Relaxed structures: Ga3Al3PSb5

In Ga3Al3PSb5, one Al atom in 9 (site 2 of 3) was replaced by Zn or Sn. All runs used one cell of 36 atoms, in which the atoms and the lattice relaxed.

Ga3Al3PSb5 (P3m1), relaxed in LDA (VASP):
{"group": "P3m1", "cell": {"a": 4.237, "c": 20.758}, "sites": [["Al", "1b", "1/3", "2/3", 0.8365], ["Al", "1c", "2/3", "1/3", 0.1794], ["Al", "1c", "2/3", "1/3", 0.6634], ["Ga", "1a", 0, 0, 0.0081], ["Ga", "1a", 0, 0, 0.492], ["Ga", "1b", "1/3", "2/3", 0.322], ["P", "1c", "2/3", "1/3", 0.2926], ["Sb", "1a", 0, 0, 0.1338], ["Sb", "1a", 0, 0, 0.6183], ["Sb", "1b", "1/3", "2/3", 0.4488], ["Sb", "1b", "1/3", "2/3", 0.964], ["Sb", "1c", "2/3", "1/3", 0.791]]}

Zn substituting for Al (site 2 of 3) in Ga3Al3PSb5 (P3m1), 1 in 9, relaxed in LDA (VASP):
{"group": "P31m", "cell": {"a": 7.32, "c": 20.74}, "sites": [["Al", "1a", 0, 0, 0.1803], ["Al", "2b", "1/3", "2/3", 0.1803], ["Al", "2b", "1/3", "2/3", 0.6611], ["Al", "3c", 0, 0.3305, 0.8347], ["Ga", "3c", 0, 0.3333, 0.3232], ["Ga", "3c", 0, 0.6656, 0.4939], ["Ga", "3c", 0, 0.6669, 0.0079], ["P", "1a", 0, 0, 0.2936], ["P", "2b", "1/3", "2/3", 0.2936], ["Sb", "1a", 0, 0, 0.7879], ["Sb", "2b", "1/3", "2/3", 0.7897], ["Sb", "3c", 0, 0.3326, 0.4498], ["Sb", "3c", 0, 0.3337, 0.9629], ["Sb", "3c", 0, 0.6667, 0.1335], ["Sb", "3c", 0, 0.6741, 0.6193], ["Zn", "1a", 0, 0, 0.6633]]}

Sn substituting for Al (site 2 of 3) in Ga3Al3PSb5 (P3m1), 1 in 9, relaxed in LDA (VASP):
{"group": "P31m", "cell": {"a": 7.396, "c": 20.772}, "sites": [["Al", "1a", 0, 0, 0.179], ["Al", "2b", "1/3", "2/3", 0.1788], ["Al", "2b", "1/3", "2/3", 0.6652], ["Al", "3c", 0, 0.3376, 0.8391], ["Ga", "3c", 0, 0.3333, 0.3208], ["Ga", "3c", 0, 0.6659, 0.4879], ["Ga", "3c", 0, 0.6668, 0.0087], ["P", "1a", 0, 0, 0.2922], ["P", "2b", "1/3", "2/3", 0.2921], ["Sb", "1a", 0, 0, 0.7991], ["Sb", "2b", "1/3", "2/3", 0.7925], ["Sb", "3c", 0, 0.3329, 0.448], ["Sb", "3c", 0, 0.3335, 0.9661], ["Sb", "3c", 0, 0.6466, 0.6148], ["Sb", "3c", 0, 0.6669, 0.1345], ["Sn", "1a", 0, 0, 0.663]]}
